Hexagonal Ni4SeTe3 from first principles

Ni4SeTe3 was modelled from Mn4SeTe3 (P-6m2) by replacing Mn by Ni.

Method
PBE: plane-wave DFT (VASP), gave the structure
MACE-MPA-0: machine-learned potential, relaxed for itself

Computing times, on virtual CPUs of a shared server
Method | k-points | One run
PBE (VASP) | 11×11×3 | 2.1 min on 2 CPUs
MACE-MPA-0 | n/a | under 1 s on 1 CPU
One run is the wall time to compute the 8-atom cell from scratch, at fixed geometry with those k-points, plus any analysis of its bands, orbitals and charges, which differs between methods.

The density of states is a broadened average over interpolated bands, and can be 20% or more from the value at the Fermi level itself. The properties listed below are for a state with no moment on Ni.

Properties
Property | Method and value
Formation energy (eV/atom) | PBE gives −0.189, MACE-MPA-0 gives −0.205
Volume per atom (Å³) | PBE gives 17.84, MACE-MPA-0 gives 17.99
Bulk modulus (GPa) | MACE-MPA-0 gives 99
Density of states at E_F (states/eV per atom) | PBE gives 0.52

It has no band gap in PBE, and the states at the Fermi level are mainly Ni d.

Stability
At 0 K, MACE-MPA-0 finds no imaginary vibration in a supercell of 32 atoms.

Structure
The crystal is hexagonal (P-6m2). Its primitive cell in extended XYZ format, in Å:
8
Lattice="3.9595 0 0 -1.9798 3.429 0 0 0 10.5122" pbc="T T T"
Ni 0 0 1.266
Ni 0 0 6.589
Ni 0 0 3.923
Ni 0 0 9.246
Se 1.98 1.143 0
Te 1.98 1.143 5.256
Te 0 2.286 2.544
Te 0 2.286 7.968